Relaxed structures: C7F5N

In C7F5N, every F atom was replaced by Cl or Br. Each began in the structure of C7F5N, and the atoms and the lattice relaxed within its symmetry.

C7F5N (Pc), relaxed in r2SCAN+rVV10:
{"group": "Pc", "cell": {"a": 3.565, "b": 6.478, "c": 13.775, "beta": 93.14}, "sites": [["C", "2a", 0.0833, 0.0133, 0.6834], ["C", "2a", 0.1763, 0.2566, 0.5605], ["C", "2a", 0.2074, 0.2114, 0.6602], ["C", "2a", 0.3536, 0.3493, 0.7316], ["C", "2a", 0.4899, 0.4664, 0.791], ["C", "2a", 0.9309, 0.051, 0.0167], ["C", "2a", 0.9412, 0.1203, 0.1119], ["F", "2a", 0.098, 0.0492, 0.2747], ["F", "2a", 0.2904, 0.4409, 0.5316], ["F", "2a", 0.6387, 0.4077, 0.3517], ["F", "2a", 0.7933, 0.1746, 0.9467], ["F", "2a", 0.812, 0.3049, 0.1356], ["N", "2a", 0.0466, 0.1325, 0.4916]]}

C7Cl5N (Pc), relaxed in r2SCAN+rVV10:
{"group": "Pc", "cell": {"a": 3.721, "b": 7.725, "c": 16.289, "beta": 99.17}, "sites": [["C", "2a", 0.0825, 0.1465, 0.6771], ["C", "2a", 0.1754, 0.3295, 0.5646], ["C", "2a", 0.21, 0.3064, 0.6513], ["C", "2a", 0.3644, 0.4302, 0.7096], ["C", "2a", 0.5, 0.4761, 0.2657], ["C", "2a", 0.9219, 0.0649, 0.5347], ["C", "2a", 0.9367, 0.0227, 0.6186], ["Cl", "2a", 0.104, 0.1049, 0.7804], ["Cl", "2a", 0.3196, 0.479, 0.027], ["Cl", "2a", 0.6839, 0.3544, 0.3415], ["Cl", "2a", 0.7413, 0.0798, 0.9589], ["Cl", "2a", 0.7842, 0.1715, 0.1487], ["N", "2a", 0.038, 0.2137, 0.509]]}

C7Br5N (Pc), relaxed in rVV10:
{"group": "Pc", "cell": {"a": 3.924, "b": 8.022, "c": 16.814, "beta": 99.14}, "sites": [["Br", "2a", 0.0991, 0.1445, 0.7874], ["Br", "2a", 0.3285, 0.4451, 0.0213], ["Br", "2a", 0.7168, 0.0553, 0.9559], ["Br", "2a", 0.73, 0.3534, 0.3472], ["Br", "2a", 0.7625, 0.1433, 0.1541], ["C", "2a", 0.0782, 0.1821, 0.6754], ["C", "2a", 0.1711, 0.3535, 0.5639], ["C", "2a", 0.21, 0.3336, 0.6487], ["C", "2a", 0.3728, 0.4519, 0.7043], ["C", "2a", 0.5182, 0.4638, 0.26], ["C", "2a", 0.9146, 0.0987, 0.5378], ["C", "2a", 0.9304, 0.0615, 0.6199], ["N", "2a", 0.0296, 0.2406, 0.5111]]}

C7Br5N (Pc), relaxed in r2SCAN+D3(BJ):
{"group": "Pc", "cell": {"a": 3.966, "b": 8.107, "c": 16.987, "beta": 100.46}, "sites": [["Br", "2a", 0.0939, 0.1437, 0.7843], ["Br", "2a", 0.3355, 0.4566, 0.0255], ["Br", "2a", 0.7166, 0.3527, 0.3431], ["Br", "2a", 0.7297, 0.0523, 0.9571], ["Br", "2a", 0.7634, 0.1385, 0.1511], ["C", "2a", 0.0753, 0.1801, 0.6749], ["C", "2a", 0.1754, 0.3475, 0.566], ["C", "2a", 0.2078, 0.3288, 0.6496], ["C", "2a", 0.3661, 0.446, 0.7052], ["C", "2a", 0.5083, 0.4678, 0.2594], ["C", "2a", 0.9208, 0.0979, 0.5384], ["C", "2a", 0.9307, 0.0614, 0.6192], ["N", "2a", 0.0382, 0.2368, 0.5132]]}

C7Br5N (Pc), relaxed in r2SCAN+rVV10:
{"group": "Pc", "cell": {"a": 3.915, "b": 8.037, "c": 16.91, "beta": 100.17}, "sites": [["Br", "2a", 0.093, 0.1443, 0.785], ["Br", "2a", 0.3363, 0.4554, 0.0238], ["Br", "2a", 0.7184, 0.3507, 0.3442], ["Br", "2a", 0.7265, 0.0575, 0.9576], ["Br", "2a", 0.7625, 0.142, 0.1525], ["C", "2a", 0.0754, 0.1798, 0.6751], ["C", "2a", 0.1759, 0.3474, 0.5651], ["C", "2a", 0.2084, 0.3297, 0.6491], ["C", "2a", 0.3674, 0.4486, 0.7046], ["C", "2a", 0.5097, 0.4652, 0.2595], ["C", "2a", 0.9201, 0.0951, 0.5384], ["C", "2a", 0.9303, 0.0593, 0.6197], ["N", "2a", 0.038, 0.2349, 0.5125]]}
